Computed properties of HgIn2Se2 (R-3m)

This crystal was modelled from HgGa2Se2 (C2/m) by replacing Ga by In.

Method
We optimised the atoms and lattice with plane-wave HSE06 in VASP, keeping the symmetry. We then ran MS2 (VASP) on the result. For comparison we relaxed it with r2SCAN (VASP) and the machine-learned potential PET-OMAD-S.

Computing times, on virtual CPUs of a shared Intel Xeon server
Method | k-points | One run
HSE06 (VASP) | 4×4×4 | 4.7 min on 16 CPUs
r2SCAN (VASP) | 7×7×7 | 4.9 min on 1 CPU
MS2 (VASP) | 7×7×7 | 6.7 min on 1 CPU
mBEEF (VASP) | 7×7×7 | 5 min on 1 CPU
MN15 (VASP) | 4×4×4 | 3.6 min on 16 CPUs
PET-OMAD-S | n/a | under 1 s on 1 CPU
One run is the wall time to compute the 5-atom cell from scratch, at fixed geometry with those k-points, plus any analysis of its bands, orbitals and charges, which differs between methods. Semilocal runs correct the energies, forces and stresses of HSE06 (VASP) for a coarse k-mesh, and a single run's time leaves them out.

Spin-orbit coupling is left out of the properties listed below, though the crystal holds Hg. The HSE06 k-mesh is coarse, which can put its gap about 0.05 eV off.

Structure
The crystal is trigonal (R-3m). Its primitive cell in POSCAR format:
HgIn2Se2
1.0
3.4968 -2.0189 0.0241
3.4968 2.0189 0.0241
-2.4163 0 12.339
In Se Hg
2 2 1
Direct
0.4622 0.4622 0.3867
0.5377 0.5377 0.6133
0.2383 0.2383 0.7148
0.7617 0.7617 0.2852
0 0 0

Stability
At 0 K, PBEsol in the program VASP finds a vibration that is very soft or unstable.

Properties
Band gap (eV): HSE06 gives 1.71, r2SCAN gives 1.01, MS2 gives 1.27
Formation energy (eV/atom): HSE06 gives −0.491, r2SCAN gives −0.502, PET-OMAD-S gives −0.324
Volume per atom (Å³): HSE06 gives 34.89, r2SCAN gives 32.38, PET-OMAD-S gives 30.14
Bulk modulus (GPa): PET-OMAD-S gives 16
Harmonic-mean electron mass (m_e): r2SCAN gives 0.144, MS2 gives 0.183
Harmonic-mean hole mass (m_e): r2SCAN gives 0.28, MS2 gives 0.56

In HSE06 the gap is direct. Local-orbital LDA in the program SIESTA disagrees on the band gap, giving 0.00 eV. MN15 typically makes a semiconductor's gap 1.1 eV too wide. The hybrid MN15 in the program VASP disagrees on the band gap, giving 2.64 eV.